Monoclinic Pt5Se9Te from first principles

The starting structure is that of PtSe2 (P-3m1), with 1/10 of the Se replaced by Te in one ordered arrangement.

VASP relaxed the cell in r2SCAN+D3(BJ), with PBE PAW potentials (Se, Te, Pt), a 450 eV cutoff, Gaussian smearing of 0.1 eV. That geometry also served for all-electron LDA (FLEUR). A copy was also relaxed with rev-vdW-DF2 (VASP).

Computing times, on virtual CPUs of a shared AMD EPYC server
Method | k-points | One run
r2SCAN+D3(BJ) (VASP) | 9×9×2 | not given
r2SCAN+D3(BJ) (GPAW) | 9×9×2 | 25 min on 8 CPUs
rev-vdW-DF2 (VASP) | 9×9×2 | not given
LDA (FLEUR) | 9×9×2 | not given
One run is the wall time to compute the 15-atom cell from scratch, at fixed geometry with those k-points, plus any analysis of its bands, orbitals and charges, which differs between methods.

The density of states is a broadened average over interpolated bands, and can be 20% or more from the value at the Fermi level itself. The k-mesh alone can make changes of about 3% in the density of states, so its trend here is hardly resolved.

Property | Method and value
Formation energy (eV/atom) | r2SCAN+D3(BJ) gives −0.437, rev-vdW-DF2 gives −0.371
Volume per atom (Å³) | r2SCAN+D3(BJ) gives 21.27, rev-vdW-DF2 gives 21.03
Density of states within 0.4 eV of E_F (states/eV per atom) | r2SCAN+D3(BJ) gives 0.25, rev-vdW-DF2 gives 0.32, LDA gives 0.30

It has no band gap in r2SCAN+D3(BJ), and the states at the Fermi level are mainly Pt d and Se p. The tight-binding model GFN1-xTB has no result, as it relaxes the parent to another structure.

The crystal is monoclinic (Cm). Its primitive cell in POSCAR format:
Pt5Se9Te
1.0
1.2064 -1.8834 6.0161
1.2064 1.8834 6.0161
-14.033 0 0.2387
Se Te Pt
9 1 5
Direct
0.8316 0.8316 0.0872
0.5631 0.5631 0.1197
0.2317 0.2317 0.2843
0.9641 0.9641 0.3176
0.6324 0.6324 0.4818
0.3645 0.3645 0.5145
0.0321 0.0321 0.6792
0.7659 0.7659 0.7113
0.4396 0.4396 0.885
0.1782 0.1782 0.9212
0 0 0.0035
0.3978 0.3978 0.2022
0.798 0.798 0.3994
0.1986 0.1986 0.5968
0.6025 0.6025 0.7963